Relaxed structures: W3Mn

Films of W3Mn with (0001) faces were cut to different thicknesses. Each has the bulk's composition, and bare surfaces. Indices refer to the conventional cell of the ordered crystal (R-3m). On the cubic axes of the simpler crystal in which Mn and W aren't told apart, (0001) is of the type {111}. The in-plane lattice was held at the bulk's, and all atoms relaxed.

The (0001) surface of W3Mn (R-3m), 3.6 Å film, spin-polarized, relaxed in LDA (Quantum ESPRESSO):
16
Lattice="8.6255 0 0 -4.3127 7.4699 0 0 0 15.6735" pbc="T T F"
Mn 4.313 2.49 6.779
W 0 2.955 6.781
W -1.754 5.992 6.781
W 1.754 5.992 6.781
W 2.255 1.302 7.336
W 6.371 1.302 7.336
W 4.313 4.866 7.336
Mn 0 0 7.755
Mn 0 4.98 7.919
W 4.313 0.114 8.338
W 2.255 3.678 8.338
W 6.371 3.678 8.338
W 0 2.025 8.892
Mn 4.313 2.49 8.895
W -2.559 6.457 8.892
W 2.559 6.457 8.892

The (0001) surface of W3Mn (R-3m), 4.5 Å film, spin-polarized, relaxed in LDA (Quantum ESPRESSO):
20
Lattice="8.6255 0 0 -4.3127 7.4699 0 0 0 16.5647" pbc="T T F"
Mn 4.313 2.49 6.731
W 0 2.73 6.776
W -1.949 6.105 6.776
W 1.949 6.105 6.776
W 2.143 1.237 7.388
W 6.482 1.237 7.388
W 4.313 4.995 7.388
Mn 0 4.98 7.569
Mn 0 0 8.282
W 4.313 0 8.282
W -2.156 3.735 8.282
W 2.156 3.735 8.282
Mn 4.313 2.49 8.996
W 0 2.475 9.176
W -2.17 6.233 9.176
W 2.17 6.233 9.176
W 2.364 1.365 9.789
W 6.261 1.365 9.789
W 4.313 4.74 9.789
Mn 0 4.98 9.834

The (0001) surface of W3Mn (R-3m), 5.3 Å film, spin-polarized, relaxed in LDA (Quantum ESPRESSO):
24
Lattice="8.6255 0 0 -4.3127 7.4699 0 0 0 17.4559" pbc="T T F"
W 0 2.695 6.795
W -1.979 6.122 6.795
W 1.979 6.122 6.795
Mn 4.313 2.49 7.052
W 2.07 1.195 7.481
W 6.555 1.195 7.481
W 4.313 5.079 7.481
Mn 0 4.98 7.556
Mn 0 0 8.1
W 4.313 0.007 8.106
W 2.163 3.731 8.106
W 6.463 3.731 8.106
W 0 2.483 9.35
W -2.163 6.229 9.35
W 2.163 6.229 9.35
Mn 4.313 2.49 9.355
Mn 0 4.98 9.9
W 2.242 1.295 9.975
W 6.383 1.295 9.975
W 4.313 4.881 9.975
Mn 0 0 10.404
W -1.979 3.837 10.661
W 1.979 3.837 10.661
W 0 7.265 10.661
